Relaxed structures: Ba2AuAg3Sn4

In Ba2AuAg3Sn4, one Ba atom in 6 was replaced by K or Cs. All runs used one cell of 30 atoms, in which the atoms and the lattice relaxed.

Ba2AuAg3Sn4 (C222), relaxed in r2SCAN:
{"group": "C222", "cell": {"a": 6.8, "b": 6.838, "c": 11.486}, "sites": [["Ag", "2a", 0, 0, 0], ["Ag", "4k", 0.25, 0.25, 0.3657], ["Au", "2b", 0, 0.5, 0], ["Ba", "4k", 0.25, 0.25, 0.7574], ["Sn", "2c", 0, 0.5, 0.5], ["Sn", "2d", 0, 0, 0.5], ["Sn", "4k", 0.25, 0.25, 0.1233]]}

Ba2AuAg3Sn4 (C222), relaxed in PBEsol:
{"group": "C222", "cell": {"a": 6.719, "b": 6.758, "c": 11.342}, "sites": [["Ag", "2a", 0, 0, 0], ["Ag", "4k", 0.25, 0.25, 0.3659], ["Au", "2b", 0, 0.5, 0], ["Ba", "4k", 0.25, 0.25, 0.7572], ["Sn", "2c", 0, 0.5, 0.5], ["Sn", "2d", 0, 0, 0.5], ["Sn", "4k", 0.25, 0.25, 0.1245]]}

K substituting for Ba in Ba2AuAg3Sn4 (C222), 1 in 6, relaxed in r2SCAN:
30
Lattice="4.834 4.8276 0 -9.6239 4.7836 0 0 0 11.4828" pbc="T T T"
Ag -4.805 4.798 0
Ag 0.012 4.815 0.003
Au -2.388 7.212 0.007
Ag -4.787 9.609 0.003
Sn -7.213 4.797 1.42
Sn -2.396 4.8 1.42
Sn 2.424 4.82 1.406
K 0.007 2.406 2.773
Ba -4.806 7.212 2.798
Ba 0.031 7.212 2.798
Ag -7.208 4.786 4.201
Ag -2.401 4.811 4.201
Ag 2.424 4.82 4.192
Sn -0.002 0.017 5.727
Sn -2.385 2.397 5.731
Sn 2.4 2.416 5.731
Sn -4.805 4.798 5.75
Sn 0.017 4.796 5.727
Sn -2.388 7.212 5.751
Ag 0.007 2.406 7.31
Ag -4.808 7.215 7.281
Ag 0.032 7.209 7.281
Ba -7.215 4.794 8.689
Ba -2.395 4.803 8.689
Ba 2.424 4.82 8.701
Sn -4.824 2.398 10.067
Sn 0.007 2.406 10.089
Sn -4.785 7.199 10.067
Au -2.411 2.392 11.474
Au -7.198 7.204 11.474

K substituting for Ba in Ba2AuAg3Sn4 (C222), 1 in 6, relaxed in PBEsol:
30
Lattice="4.775 4.7687 0 -9.504 4.7227 0 0 0 11.362" pbc="T T T"
Ag -4.744 4.738 0.003
Au -2.357 7.122 0.009
Sn -7.122 4.735 1.423
Sn -2.367 4.741 1.423
Sn 2.395 4.761 1.403
K 0.008 2.377 2.747
Ba -4.746 7.123 2.769
Ba 0.032 7.122 2.769
Ag 2.395 4.761 4.145
Ag -7.116 4.723 4.161
Ag -2.373 4.753 4.161
Sn -0.003 0.011 5.669
Sn -2.362 2.365 5.673
Sn 2.377 2.388 5.673
Sn -4.744 4.738 5.691
Sn 0.019 4.743 5.669
Sn -2.357 7.122 5.692
Ag 0.008 2.377 7.227
Ag -4.743 7.123 7.208
Ag 0.03 7.122 7.208
Ba -7.125 4.734 8.595
Ba -2.363 4.742 8.595
Ba 2.395 4.761 8.609
Sn -4.766 2.369 9.945
Sn -4.722 7.107 9.945
Sn 0.008 2.377 9.962
Au -2.382 2.368 11.35
Ag 0.009 4.758 11.361
Au -7.106 7.108 11.35
Ag -4.723 9.487 11.361

Cs substituting for Ba in Ba2AuAg3Sn4 (C222), 1 in 6, relaxed in r2SCAN:
30
Lattice="4.8573 4.8507 0 -9.6812 4.8174 0 0 0 11.5158" pbc="T T T"
Au -2.406 7.254 0.005
Sn 2.434 4.845 1.331
Sn -7.229 4.802 1.414
Sn -2.441 4.855 1.414
Cs 0.006 2.42 2.832
Ba -4.84 7.257 2.804
Ba 0.027 7.25 2.804
Ag -7.231 4.797 4.232
Ag 2.434 4.845 4.211
Ag -2.44 4.86 4.232
Sn -2.447 2.418 5.781
Sn -4.835 4.828 5.782
Sn 0.007 4.868 5.777
Sn -7.223 7.239 5.781
Sn -2.406 7.254 5.782
Sn -4.82 9.64 5.777
Ag -4.85 2.416 7.311
Ag 0.006 2.42 7.31
Ag -4.82 7.241 7.311
Ba -7.261 4.829 8.718
Ba -2.409 4.828 8.718
Ba 2.434 4.845 8.74
Sn -4.875 2.434 10.08
Sn 0.006 2.42 10.13
Sn -4.795 7.223 10.08
Au -2.461 2.441 11.466
Ag -4.835 4.828 11.509
Ag -0.028 4.873 11.486
Au -7.209 7.216 11.466
Ag -4.785 9.635 11.486

Cs substituting for Ba in Ba2AuAg3Sn4 (C222), 1 in 6, relaxed in PBEsol:
30
Lattice="4.795 4.7887 0 -9.5528 4.7514 0 0 0 11.3837" pbc="T T T"
Au -2.373 7.158 0.005
Sn -7.139 4.743 1.415
Sn -2.401 4.785 1.415
Sn 2.404 4.783 1.351
Cs 0.006 2.388 2.795
Ba -4.771 7.159 2.777
Ba 0.026 7.157 2.777
Ag -7.137 4.734 4.181
Ag -2.404 4.793 4.181
Ag 2.404 4.783 4.159
Sn -2.399 2.383 5.711
Sn -4.77 4.764 5.713
Sn 0.01 4.789 5.706
Sn -7.141 7.145 5.711
Sn -2.373 7.158 5.713
Sn -4.756 9.527 5.706
Ag -4.781 2.378 7.216
Ag 0.006 2.388 7.245
Ag -4.76 7.15 7.216
Ba -7.167 4.767 8.614
Ba -2.373 4.761 8.614
Ba 2.404 4.783 8.642
Sn -4.815 2.407 9.939
Sn -4.725 7.12 9.939
Sn 0.006 2.388 10.014
Au -2.44 2.403 11.34
Au -7.1 7.125 11.34
Ag -4.77 4.764 11.379
Ag -0.018 4.824 11.355
Ag -4.727 9.493 11.355
